Relaxed structures: Ti4Cu3Hg

In Ti4Cu3Hg, every Cu atom was replaced by Zn, Ga, Ag or Cd. Each began in the structure of Ti4Cu3Hg, and the atoms and the lattice relaxed within its symmetry.

Ti4Cu3Hg (I4/mmm), relaxed in BEEF-vdW (VASP):
{"group": "I4/mmm", "cell": {"a": 5.549, "c": 8.162}, "sites": [["Cu", "2a", 0, 0, 0], ["Cu", "4c", 0, 0.5, 0], ["Hg", "2b", 0, 0, 0.5], ["Ti", "8f", 0.25, 0.25, 0.25]]}

Ti4Zn3Hg (I4/mmm), spin-polarized, relaxed in PBEsol (our DFT code):
{"group": "I4/mmm", "cell": {"a": 5.641, "c": 7.872}, "sites": [["Hg", "2a", 0, 0, 0], ["Ti", "8f", 0.25, 0.25, 0.25], ["Zn", "2b", 0, 0, 0.5], ["Zn", "4c", 0, 0.5, 0]]}

Ti4Zn3Hg (I4/mmm), spin-polarized, relaxed in BEEF-vdW (VASP):
{"group": "I4/mmm", "cell": {"a": 5.766, "c": 8.051}, "sites": [["Hg", "2a", 0, 0, 0], ["Ti", "8f", 0.25, 0.25, 0.25], ["Zn", "2b", 0, 0, 0.5], ["Zn", "4c", 0, 0.5, 0]]}

Ti4Zn3Hg (I4/mmm), spin-polarized, relaxed in HSE06 (our DFT code):
{"group": "I4/mmm", "cell": {"a": 5.677, "c": 8.129}, "sites": [["Hg", "2b", 0, 0, 0.5], ["Ti", "8f", 0.25, 0.25, 0.25], ["Zn", "2a", 0, 0, 0], ["Zn", "4c", 0, 0.5, 0]]}

Ti4Ga3Hg (I4/mmm), relaxed in PBEsol (our DFT code):
{"group": "I4/mmm", "cell": {"a": 5.635, "c": 7.972}, "sites": [["Ga", "2a", 0, 0, 0], ["Ga", "4c", 0, 0.5, 0], ["Hg", "2b", 0, 0, 0.5], ["Ti", "8f", 0.25, 0.25, 0.25]]}

Ti4Ga3Hg (I4/mmm), relaxed in BEEF-vdW (VASP):
{"group": "I4/mmm", "cell": {"a": 5.739, "c": 8.094}, "sites": [["Ga", "2b", 0, 0, 0.5], ["Ga", "4c", 0, 0.5, 0], ["Hg", "2a", 0, 0, 0], ["Ti", "8f", 0.25, 0.25, 0.25]]}

Ti4Ga3Hg (I4/mmm), relaxed in HSE06 (our DFT code):
{"group": "I4/mmm", "cell": {"a": 5.671, "c": 8.065}, "sites": [["Ga", "2a", 0, 0, 0], ["Ga", "4c", 0, 0.5, 0], ["Hg", "2b", 0, 0, 0.5], ["Ti", "8f", 0.25, 0.25, 0.25]]}

Ti4Ag3Hg (I4/mmm), relaxed in PBEsol (our DFT code):
{"group": "I4/mmm", "cell": {"a": 5.642, "c": 8.385}, "sites": [["Ag", "2a", 0, 0, 0], ["Ag", "4c", 0, 0.5, 0], ["Hg", "2b", 0, 0, 0.5], ["Ti", "8f", 0.25, 0.25, 0.25]]}

Ti4Ag3Hg (I4/mmm), relaxed in BEEF-vdW (VASP):
{"group": "I4/mmm", "cell": {"a": 5.761, "c": 8.615}, "sites": [["Ag", "2a", 0, 0, 0], ["Ag", "4c", 0, 0.5, 0], ["Hg", "2b", 0, 0, 0.5], ["Ti", "8f", 0.25, 0.25, 0.25]]}

Ti4Ag3Hg (I4/mmm), relaxed in HSE06 (our DFT code):
{"group": "I4/mmm", "cell": {"a": 5.707, "c": 8.492}, "sites": [["Ag", "2a", 0, 0, 0], ["Ag", "4c", 0, 0.5, 0], ["Hg", "2b", 0, 0, 0.5], ["Ti", "8f", 0.25, 0.25, 0.25]]}

Ti4Cd3Hg (I4/mmm), spin-polarized, relaxed in PBEsol (our DFT code):
{"group": "I4/mmm", "cell": {"a": 5.864, "c": 8.331}, "sites": [["Cd", "2a", 0, 0, 0], ["Cd", "4c", 0, 0.5, 0], ["Hg", "2b", 0, 0, 0.5], ["Ti", "8f", 0.25, 0.25, 0.25]]}

Ti4Cd3Hg (I4/mmm), spin-polarized, relaxed in BEEF-vdW (VASP):
{"group": "I4/mmm", "cell": {"a": 5.989, "c": 8.635}, "sites": [["Cd", "2a", 0, 0, 0], ["Cd", "4c", 0, 0.5, 0], ["Hg", "2b", 0, 0, 0.5], ["Ti", "8f", 0.25, 0.25, 0.25]]}

Ti4Cd3Hg (I4/mmm), spin-polarized, relaxed in HSE06 (our DFT code):
{"group": "I4/mmm", "cell": {"a": 5.782, "c": 8.947}, "sites": [["Cd", "2a", 0, 0, 0], ["Cd", "4c", 0, 0.5, 0], ["Hg", "2b", 0, 0, 0.5], ["Ti", "8f", 0.25, 0.25, 0.25]]}

Ti4Ga3Hg (I4/mmm), held on the lattice of Ti4Cu3Hg, relaxed in r2SCAN (our DFT code):
{"group": "I4/mmm", "cell": {"a": 5.501, "c": 7.996}, "sites": [["Ga", "2a", 0, 0, 0], ["Ga", "4c", 0, 0.5, 0], ["Hg", "2b", 0, 0, 0.5], ["Ti", "8f", 0.25, 0.25, 0.25]]}

Ti4Ga3Hg (I4/mmm), held on the lattice of Ti4Cu3Hg, relaxed in PBEsol (our DFT code):
{"group": "I4/mmm", "cell": {"a": 5.43, "c": 8.001}, "sites": [["Ga", "2a", 0, 0, 0], ["Ga", "4c", 0, 0.5, 0], ["Hg", "2b", 0, 0, 0.5], ["Ti", "8f", 0.25, 0.25, 0.25]]}

Ti4Ga3Hg (I4/mmm), held on the lattice of Ti4Cu3Hg, relaxed in BEEF-vdW (VASP):
{"group": "I4/mmm", "cell": {"a": 5.551, "c": 8.159}, "sites": [["Ga", "2a", 0, 0, 0], ["Ga", "4c", 0, 0.5, 0], ["Hg", "2b", 0, 0, 0.5], ["Ti", "8f", 0.25, 0.25, 0.25]]}

Ti4Ga3Hg (I4/mmm), held on the lattice of Ti4Cu3Hg, relaxed in HSE06 (our DFT code):
{"group": "I4/mmm", "cell": {"a": 5.518, "c": 8.065}, "sites": [["Ga", "2a", 0, 0, 0], ["Ga", "4c", 0, 0.5, 0], ["Hg", "2b", 0, 0, 0.5], ["Ti", "8f", 0.25, 0.25, 0.25]]}
